Computed properties of Y2Zn2AsSbO2 (P4mm)

Y2Zn2AsSbO2 was derived from La2Zn2AsSbO2 (P4mm) by replacing La by Y.

We optimised the atoms and lattice with plane-wave r2SCAN in our DFT code, keeping the symmetry. We then ran the hybrid HSE06 (our DFT code) on the result.

Computing times, on virtual CPUs of a shared AMD EPYC server
Method | k-points | One run
r2SCAN (our DFT code) | 10×10×5 | 80 s on 1 CPU
r2SCAN+rVV10 (our DFT code) | 10×10×5 | 58 s on 1 CPU
HSE06 (our DFT code) | 6×6×3 | 77 s on 2 CPUs
One run is the wall time to compute the 8-atom cell from scratch, at fixed geometry with those k-points, plus any analysis of its bands, orbitals and charges, which differs between methods.

Spin-orbit coupling is left out of the properties listed below, though the crystal holds Sb. For the thermal conductivity, force constants were fitted to randomly displaced supercells, with k-meshes of their own, for the phonons' Boltzmann equation with three-phonon, four-phonon and isotope scattering. The crystal is perfect, ordered and at its 0 K volume, and conduction and scattering by electrons are left out. With r2SCAN or PBEsol, half of about 90 measured crystals came within a fifth and nine in ten within a factor of 2, not counting the softest and most anharmonic, for which no value is given. Heat that tunnels between modes is added, by Wigner's formula. A random alloy can conduct several times less than an ordered one, and tens of times less if its masses differ widely. A learned potential lacks long-range dipole forces, and is typically 10 to 25% from DFT.

data_Y2Zn2AsSbO2
_symmetry_space_group_name_H-M 'P4mm'
_symmetry_Int_Tables_number 99
_cell_length_a 4.002
_cell_length_b 4.002
_cell_length_c 9.163
_cell_angle_alpha 90
_cell_angle_beta 90
_cell_angle_gamma 90
loop_
_atom_site_label
_atom_site_fract_x
_atom_site_fract_y
_atom_site_fract_z
O1 0 0.5 0.1277
Zn1 0 0.5 0.6492
As1 0.5 0.5 0.8217
Sb1 0 0 0.4533
Y1 0 0 0.0125
Y2 0.5 0.5 0.2422

At 0 K, r2SCAN finds no imaginary vibration at the zone centre.

Property | r2SCAN | HSE06
Band gap (eV) | 0.92 | 1.21
Formation energy (eV/atom) | −1.953 | n/a
Volume per atom (Å³) | 18.34 | n/a
Mean lattice thermal conductivity at 300 K (W/(m K)) | 3.55 | n/a

In r2SCAN the gap is indirect; the conduction edge is mainly Zn s and Y d. Local-orbital PBEsol in the program CP2K disagrees on the band gap, giving 0.55 eV. LDA in the program VASP disagrees on the band gap, giving 0.55 eV.